Crystal record: Na2CoMnO4 (P-3m1)

This crystal was modelled from Na2CoNiO4 (P-3m1; itself made from NaCoO2 by substitution) by replacing Ni by Mn.

How was it computed?
We optimised the atoms and lattice with plane-wave PBE in VASP, keeping the symmetry. For comparison we relaxed it with the machine-learned potential SevenNet-0.

Computing times, on virtual CPUs of a shared server
Method | k-points | One run
PBE (VASP) | 15×15×4 | 8.1 min on 16 CPUs
SevenNet-0 | n/a | under 1 s on 1 CPU
One run is the wall time to compute the 8-atom cell from scratch, at fixed geometry with those k-points, plus any analysis of its bands, orbitals and charges, which differs between methods.

A machine-learned potential finds that this structure, once disturbed, distorts and gains at least 23 meV per atom. The last PBE run on this cell left a force of 0.36 eV/Å and a stress of 5.6 GPa, so it isn't at rest in the electronic state that this run found. That state may be a false one, with values that are far off. The density of states is a broadened average over interpolated bands, and can be 20% or more from the value at the Fermi level itself. PBE often misses the gap of magnetic compounds like this one. The formation energy's elemental references include antiferromagnetic fcc Mn. The spins were started parallel, and another order may lie lower.

Where are the atoms?
The crystal is trigonal (P-3m1). Its primitive cell in POSCAR format:
Na2CoMnO4
1.0
2.9917 0 0
-1.4958 2.5909 0
0 0 10.661
O Na Co Mn
4 2 1 1
Direct
0.3333 0.6667 0.3986
0.6667 0.3333 0.6014
0.6667 0.3333 0.9102
0.3333 0.6667 0.0898
0.6667 0.3333 0.2415
0.3333 0.6667 0.7585
0 0 0
0 0 0.5

What does the calculation predict?
Method | Formation energy (eV/atom) | Spin moment per atom (μB) | Volume per atom (Å³) | Density of states at E_F (states/eV per atom)
PBE | −1.459 | 0.36 | 10.33 | 0.53
SevenNet-0 | n/a | n/a | 10.93 | n/a

It has no band gap in PBE, and the states at the Fermi level are mainly Mn d. In Quantum ESPRESSO, PBE converged to another spin state.

What is known of its stability?
At 0 K, SevenNet-0 finds it unstable, with imaginary vibration at the zone centre (down to 334i cm⁻¹).